Magnetic moments of Ho2YNi9Zn6 (P6/mmm)

The starting structure is that of YCo3Ga2 (P6/mmm), with the Y on one of its sites replaced by Ho, Co replaced by Ni, and Ga replaced by Zn.

Method
VASP relaxed the atoms and the lattice in PBE, with PBE PAW potentials (Ni_pv, Zn, Y_sv, Ho_3), a 520 eV cutoff, Gaussian smearing of 0.1 eV and 4×4×7 k-points along the computed cell's own vectors. The spins are collinear and spin–orbit coupling is left out, so no moment has an orbital part. An atom's moment is the part within a sphere round it, so the atoms' moments needn't add up to the cell's.

Computing times, on virtual CPUs of a shared Intel Xeon server
Method | k-points | Work | Runs | Total CPU time
PBE (VASP) | 4×4×7 | 1 cell of 18 atoms, relaxed | 4 | 3.8 h
A total includes any relaxation, mostly from another method's geometry, and further runs for band edges, spin states, other properties or references, whose cells and meshes can differ.

The 4f electrons of Ho are frozen in the core, as in Ho³⁺, so no computed moment includes theirs. By Hund's rules the free ion has 10 μB, from spin and orbit together, and a crystal's field can lower that. The PBE formation energy is against the pure elements, each relaxed by the same method, and has no fitted corrections. In a test on known compounds, such values lay typically 0.05 eV per atom from measured enthalpies, and over 0.18 in one case of ten. It doesn't show whether the crystal is stable against other compounds.

Structure
The crystal is hexagonal, P6/mmm (No. 191), with a = 8.835 Å, c = 3.927 Å. These and the sites are of the conventional cell, and the computed one has 18 atoms.

Element | Site | Position | Spin moment in PBE, without the 4f electrons of Ho (μB)
Ni | 3f | 0, 1/2, 0 | 0.00
Ni | 6l | 0.1842, 0.3684, 0 | 0.00
Zn | 6k | 0, 0.3099, 1/2 | 0.00
Y | 1a | 0, 0, 0 | 0.00
Ho | 2d | 1/3, 2/3, 1/2 | 0.00

Results
Property | Method and value
Net spin moment of the 18-atom cell, without the 4f electrons of Ho | PBE gives 0.00 μB
Formation energy | PBE gives −0.410 eV/atom
Volume | PBE gives 14.75 Å³ per atom

In PBE the state given has no atom with a moment of 0.1 μB or more, and no gap or one of under 0.1 eV. Its spins started with sizes of 1.5 μB on Ni. The crystal was first relaxed from a start with parallel spins, and two other patterns of signs were then tried at that geometry. Both ended with much the same moments as the first. An order that wasn't tried may lie lower. The relaxation kept the symmetry of the atoms and their starting spins. Any distortions of under 0.02 Å were then averaged out.